H3Te2 (P1)

This crystal was derived from H3S2 (P1) by replacing S by Te.

VASP relaxed the cell in rev-vdW-DF2, with PBE PAW potentials (H, Te), a 520 eV cutoff, Gaussian smearing of 0.02 eV. That geometry also served for the hybrid B3LYP (VASP).

Computing times, on virtual CPUs of a shared Intel Xeon server
Method | k-points | One run
rev-vdW-DF2 (VASP) | 6×4×3 | not given
r2SCAN+D3(BJ) (GPAW) | 6×4×3 | 2.1 min on 2 CPUs
TASK (GPAW) | 6×4×3 | 2.4 min on 2 CPUs
B3LYP (VASP) | 3×2×2 | not given
RPA@r2SCAN (VASP) | n/a | not given
One run is the wall time to compute the 10-atom cell from scratch, at fixed geometry with those k-points, plus any analysis of its bands, orbitals and charges, which differs between methods. The RPA's time for a cell covers about twenty starts of its program, on the primitive cell and several k-meshes, which count as one run.

An atom moved by 1.4 Å as the cell relaxed, so its bonds may not be those that it was built with. The cell's proportions changed by 53% as it relaxed. The B3LYP k-mesh misses a band edge, which was reached by a step of 0.72 eV along the rev-vdW-DF2 bands. Spin-orbit coupling is left out of the properties listed below, though the crystal holds Te. B3LYP is a global hybrid with parameters that were fitted to molecules.

Triclinic, P1 (No. 1), with a = 4.649 Å, b = 7.045 Å, c = 7.123 Å, α = 117.4°, β = 98.6°, γ = 91.0°
H (0.062, 0.889, 0.140), (0.054, 0.237, 0.166), (0.006, 0.648, 0.325), (0.676, 0.271, 0.559), (0.348, 0.994, 0.614), (0.097, 0.532, 0.705)
Te (0.643, 0.600, 0.217), (0.321, 0.075, 0.163), (0.972, 0.335, 0.756), (0.513, 0.792, 0.641)

Property | rev-vdW-DF2 | B3LYP
Band gap (eV) | 1.55 | 2.74
Formation energy (eV/atom) | 0.247 | n/a
Volume per atom (Å³) | 20.39 | n/a
Bulk modulus (GPa) | 9 | n/a

In rev-vdW-DF2 the gap is indirect; the valence edge is mainly Te p; the conduction edge is mainly Te p. The machine-learned potential PET-OMAD-S+D3(BJ) disagrees on the volume per atom, giving 16.15 Å³. The hybrid HSE06+D3(BJ) in the program VASP has no result, as its relaxation didn't settle in 14 steps.

At 0 K, rev-vdW-DF2 finds no imaginary vibration at the zone centre, though r2SCAN+D3(BJ) in the program GPAW finds almost no stiffness against one strain. In rev-vdW-DF2 it is unstable against its elements. The RPA's numerical error is about 5 meV per atom in a crystal with a clear gap and 15 in one without, or at times three times that, so it doesn't resolve smaller differences. In RPA@r2SCAN (VASP), at the rev-vdW-DF2 geometry and so with some strain energy, this crystal's formation energy from the elements is 0.221 eV/atom.